Relaxed structures: Li5Al4

Films of Li5Al4 with (10-10) faces were cut to different thicknesses. Each has the bulk's composition, and bare surfaces. Indices refer to the conventional cell of the ordered crystal (P-3m1). On the cubic axes of the simpler crystal in which Li and Al aren't told apart, (10-10) is of the type {211}. The in-plane lattice was held at the bulk's, and all atoms relaxed.

The (10-10) surface of Li5Al4 (P-3m1), 3.8 Å film, relaxed in PBEsol (GPAW):
9
Lattice="4.4428 0 0 0 8.3871 0 0 0 15.565" pbc="T T F"
Li 0 5.125 5.864
Li 0 8.248 6.456
Al 0 2.613 7.118
Al 2.221 1.362 7.784
Li 2.221 4.194 7.783
Al 2.221 7.025 7.781
Al 0 5.774 8.447
Li 0 0.139 9.109
Li 0 3.262 9.701

The (10-10) surface of Li5Al4 (P-3m1), 7.7 Å film, relaxed in PBEsol (GPAW):
18
Lattice="4.4428 0 0 0 8.3871 0 0 0 19.4126" pbc="T T F"
Li 0 7.989 6.475
Al 0 2.369 6.813
Li 0 5.168 6.773
Al 2.221 1.069 7.453
Li 2.221 3.85 7.592
Al 2.221 6.773 7.87
Li 0 0.511 9.024
Li 0 3.421 9.313
Al 0 6.222 9.344
Al 2.221 2.165 10.068
Li 2.221 4.966 10.099
Li 2.221 7.876 10.389
Al 0 1.614 11.542
Li 0 4.537 11.82
Al 0 7.318 11.96
Li 2.221 3.219 12.639
Al 2.221 6.018 12.6
Li 2.221 0.398 12.938

The (10-10) surface of Li5Al4 (P-3m1), 11.5 Å film, relaxed in PBEsol (GPAW):
27
Lattice="4.4428 0 0 0 8.3871 0 0 0 23.2601" pbc="T T F"
Li 0 5.249 6.435
Li 0 8.114 6.475
Al 0 2.484 6.741
Al 2.221 1.259 7.575
Li 2.221 4.059 7.72
Al 2.221 6.877 7.72
Li 0 0.525 9.034
Al 0 6.153 9.06
Li 0 3.357 9.222
Al 2.221 2.296 10.254
Li 2.221 5.204 10.331
Li 2.221 7.94 10.315
Al 0 1.401 11.591
Li 0 4.194 11.63
Al 0 6.986 11.669
Li 2.221 0.447 12.945
Li 2.221 3.183 12.929
Al 2.221 6.091 13.006
Li 0 5.03 14.038
Al 0 2.234 14.201
Li 0 7.862 14.226
Al 2.221 1.511 15.54
Li 2.221 4.328 15.54
Al 2.221 7.128 15.685
Al 0 5.903 16.519
Li 0 0.273 16.785
Li 0 3.138 16.825

The (10-10) surface of Li5Al4 (P-3m1), 15.4 Å film, relaxed in PBEsol (GPAW):
36
Lattice="4.4428 0 0 0 8.3871 0 0 0 27.1077" pbc="T T F"
Li 0 5.208 6.422
Li 0 8.081 6.516
Al 0 2.462 6.79
Al 2.221 1.226 7.608
Li 2.221 4.029 7.737
Al 2.221 6.834 7.702
Al 0 6.135 9.028
Li 0 0.507 9.074
Li 0 3.356 9.309
Al 2.221 2.253 10.249
Li 2.221 5.173 10.31
Li 2.221 7.893 10.3
Al 0 1.409 11.614
Al 0 6.991 11.643
Li 0 4.237 11.792
Li 2.221 3.151 12.831
Li 2.221 0.414 12.895
Al 2.221 6.051 12.922
Al 0 2.336 14.185
Li 0 7.973 14.212
Li 0 5.236 14.277
Li 2.221 4.15 15.316
Al 2.221 1.396 15.465
Al 2.221 6.978 15.494
Li 0 0.494 16.808
Li 0 3.214 16.798
Al 0 6.134 16.858
Li 2.221 5.031 17.798
Li 2.221 7.881 18.034
Al 2.221 2.252 18.08
Al 0 1.553 19.405
Li 0 4.358 19.371
Al 0 7.161 19.499
Al 2.221 5.925 20.317
Li 2.221 0.306 20.591
Li 2.221 3.179 20.685
